Trigonal AuGaTe2 from first principles

AuGaTe2 was built from AuInTe2 (R3m; itself made from CdTe by substitution) by replacing In by Ga.

VASP relaxed the cell in PBE, with PBE PAW potentials (Ga_d, Te, Au), a 450 eV cutoff, Gaussian smearing of 0.1 eV. A copy was also relaxed with the machine-learned potential PET-OMat-S.

Computing times, on virtual CPUs of a shared server
Method | k-points | One run
PBE (VASP) | 9×9×9 | not given
r2SCAN (GPAW) | 9×9×9 | 9.4 min on 4 CPUs
PET-OMat-S | n/a | under 1 s on 1 CPU
One run is the wall time to compute the 4-atom cell from scratch, at fixed geometry with those k-points, plus any analysis of its bands, orbitals and charges, which differs between methods.

The density of states is a broadened average over interpolated bands, and can be 20% or more from the value at the Fermi level itself. The Fermi velocity is from interpolated bands, which at times puts it 10 to 20% too low.

The crystal is trigonal (R3m). Its primitive cell in extended XYZ format, in Å:
4
Lattice="-4.5253 0 0 2.2627 -3.919 0 2.2627 1.3063 7.185" pbc="T T T"
Ga -2.263 -1.306 3.451
Te 0 -2.613 4.505
Te -2.263 -1.306 0.804
Au 0 0 0.222

Property | PBE | PET-OMat-S
Formation energy (eV/atom) | −0.192 | −0.195
Volume per atom (Å³) | 31.86 | 31.90
Bulk modulus (GPa) | n/a | 41
Density of states at E_F (states/eV per atom) | 0.27 | n/a
Shear modulus (GPa) | n/a | 12
Debye temperature from elasticity (K) | n/a | 140
Highest phonon at Γ (cm⁻¹) | n/a | 192
Mean Fermi velocity (10⁵ m/s) | 4.4 | n/a

It has no band gap in PBE, and the states at the Fermi level are mainly Te p and Au d. With 12×12×12 k-points in place of 9×9×9, PBE gives a mean Fermi velocity of 3.9 × 10⁵ m/s.

At 0 K, local-orbital PBE in the program CP2K finds no imaginary vibration at the zone centre.